Relaxed structures: Sn

In pure Sn, every Sn atom was replaced by Al, Ge or In. Each began in the structure of Sn, and the atoms and the lattice relaxed within its symmetry.

Sn (I4/mmm), relaxed in vdW-DF3-opt1 (Quantum ESPRESSO):
{"group": "I4/mmm", "cell": {"a": 3.938, "c": 3.434}, "sites": [["Sn", "2a", 0, 0, 0]]}

Al (I4/mmm), unstable to distortion according to a learned potential, relaxed in r2SCAN (VASP):
{"group": "I4/mmm", "cell": {"a": 3.414, "c": 2.796}, "sites": [["Al", "2a", 0, 0, 0]]}

Al (I4/mmm), unstable to distortion according to a learned potential, relaxed in PBEsol (VASP):
{"group": "I4/mmm", "cell": {"a": 3.446, "c": 2.809}, "sites": [["Al", "2a", 0, 0, 0]]}

Al (I4/mmm), unstable to distortion according to a learned potential, relaxed in LDA (GPAW):
{"group": "I4/mmm", "cell": {"a": 3.438, "c": 2.766}, "sites": [["Al", "2a", 0, 0, 0]]}

Al (I4/mmm), unstable to distortion according to a learned potential, relaxed in vdW-DF3-opt1 (Quantum ESPRESSO):
{"group": "I4/mmm", "cell": {"a": 3.492, "c": 2.819}, "sites": [["Al", "2a", 0, 0, 0]]}

Ge (I4/mmm), unstable to distortion according to a learned potential, relaxed in LDA (GPAW):
{"group": "I4/mmm", "cell": {"a": 3.441, "c": 3.017}, "sites": [["Ge", "2a", 0, 0, 0]]}

Ge (I4/mmm), unstable to distortion according to a learned potential, relaxed in vdW-DF3-opt1 (Quantum ESPRESSO):
{"group": "I4/mmm", "cell": {"a": 3.485, "c": 3.044}, "sites": [["Ge", "2a", 0, 0, 0]]}

In (I4/mmm), relaxed in LDA (GPAW):
{"group": "I4/mmm", "cell": {"a": 3.756, "c": 3.493}, "sites": [["In", "2a", 0, 0, 0]]}

In (I4/mmm), relaxed in vdW-DF3-opt1 (Quantum ESPRESSO):
{"group": "I4/mmm", "cell": {"a": 3.831, "c": 3.571}, "sites": [["In", "2a", 0, 0, 0]]}
